Magnetic moments of LiFeGe2O6 (C2/c)

The starting structure is Materials Project mp-22173.

VASP relaxed the atoms and the lattice in PBE+U, with PBE PAW potentials (Li_sv, O, Fe_pv, Ge_d), a 520 eV cutoff, Gaussian smearing of 0.05 eV, U = 5.3 eV on Fe d and 4×4×5 k-points along the computed cell's own vectors. r2SCAN was run once at that geometry, with no U, from the same starting spins. The spins are collinear and spin–orbit coupling is left out, so no moment has an orbital part. An atom's moment is the part within a sphere round it, so the atoms' moments needn't add up to the cell's. In a test, such moments on V to Ni lay typically 0.2 to 0.4 μB from measured ordered moments. In a test, a search of spin orders like the one below ended with antiparallel spins for three in four known antiferromagnets, and with parallel ones for seven in eight ferromagnets.

Computing times, on virtual CPUs of a shared server
Method | k-points | Work | Runs | Total CPU time
PBE+U (VASP) | 4×4×5 | 1 cell of 20 atoms, relaxed | 5 | 1.7 h
r2SCAN (VASP) | 4×4×5 | 1 cell of 20 atoms, fixed geometry | 1 | 54 min
A total includes any relaxation, mostly from another method's geometry, and further runs for band edges, spin states, other properties or references, whose cells and meshes can differ.

The PBE+U formation energy is against the pure elements, each relaxed by the same method but with no U on Fe. It includes the fitted corrections of Wang et al. (2021) that the Materials Project uses: −0.687 eV for each O and −2.256 eV for each Fe. In a test on known compounds, such values lay typically 0.05 eV per atom from measured enthalpies, and over 0.18 in one case of ten. It doesn't show whether the crystal is stable against other compounds.

The crystal is monoclinic (C2/c). Its 20-atom cell in POSCAR format:
LiFeGe2O6
1.0
4.9113 -4.4827 -0.0593
4.9113 4.4827 -0.0593
-1.1916 0 5.1665
Li O Fe Ge
2 12 2 4
Direct
0.7405 0.2595 0.75
0.2595 0.7405 0.25
0.8074 0.9701 0.8732
0.578 0.7033 0.0678
0.1926 0.0299 0.1268
0.9701 0.8074 0.3732
0.2967 0.422 0.4322
0.0299 0.1926 0.6268
0.6322 0.1239 0.3696
0.8761 0.3678 0.1304
0.7033 0.578 0.5678
0.1239 0.6322 0.8696
0.422 0.2967 0.9322
0.3678 0.8761 0.6304
0.1018 0.8982 0.75
0.8982 0.1018 0.25
0.2064 0.3909 0.7216
0.6091 0.7936 0.7784
0.7936 0.6091 0.2784
0.3909 0.2064 0.2216

Spin moments in μB, in the same order of atoms:
PBE+U: 0.00 0.00 −0.02 0.00 0.02 0.02 0.00 −0.02 −0.10 −0.10 0.00 0.10 0.00 0.10 4.32 −4.32 0.01 0.01 −0.01 −0.01
r2SCAN: 0.00 0.00 −0.03 0.00 0.03 0.03 0.00 −0.03 −0.13 −0.13 0.00 0.13 0.00 0.13 4.16 −4.16 0.01 0.01 −0.01 −0.01

Property | Method and value
Net spin moment of the 20-atom cell | PBE+U gives 0.00 μB, r2SCAN gives 0.00 μB
Formation energy | PBE+U gives −2.070 eV/atom
Volume | PBE+U gives 11.34 Å³ per atom

In PBE+U the state given has antiparallel spins that cancel, and a gap at the computed k-points. Its spins started with sizes of 5 μB on Fe. The crystal was first relaxed from a start with parallel spins, and one other pattern of signs was then tried at that geometry. That lay 16 meV per atom of Fe below the first state, so it was relaxed in its turn and is the one given. The first had parallel spins, with a net moment of 10.00 μB for this cell. An order that wasn't tried may lie lower. The relaxation kept the symmetry of the atoms and their starting spins. Any distortions of under 0.02 Å were then averaged out.